CaPbH4 (P-6m2)

CaPbH4 was derived from SrPbH4 (P-6m2; itself made from SrH2 by substitution) by replacing Sr by Ca.

How was it computed?
Structure relaxed by LDA in the program VASP. Relaxed separately: the machine-learned potential PET-OMat-S.

Computing times, on virtual CPUs of a shared server
Method | k-points | One run
LDA (VASP) | 12×12×8 | 81 s on 1 CPU
PET-OMat-S | n/a | under 1 s on 1 CPU
One run is the wall time to compute the 6-atom cell from scratch, at fixed geometry with those k-points, plus any analysis of its bands, orbitals and charges, which differs between methods.

A machine-learned potential finds that this structure, once disturbed, distorts and gains at least 55 meV per atom. The density of states is a broadened average over interpolated bands, and can be 20% or more from the value at the Fermi level itself.

Where are the atoms?
The crystal is hexagonal (P-6m2). Its primitive cell in extended XYZ format, in Å:
6
Lattice="3.8442 0 0 -1.9221 3.3292 0 0 0 5.1231" pbc="T T T"
H 1.922 1.11 0
H 0 2.219 2.562
H 0 0 3.749
H 0 0 1.374
Ca 1.922 1.11 2.562
Pb 0 2.219 0

What is known of its stability?
At 0 K, PET-OMat-S finds it unstable, with imaginary vibration at the zone centre (down to 156i cm⁻¹).

What does the calculation predict?
Property | Method and value
Formation energy (eV/atom) | LDA gives −0.158, PET-OMat-S gives −0.005
Volume per atom (Å³) | LDA gives 10.93, PET-OMat-S gives 12.09
Density of states at E_F (states/eV per atom) | LDA gives 0.06

It has no band gap in LDA, and the states at the Fermi level are mainly Pb p and H s.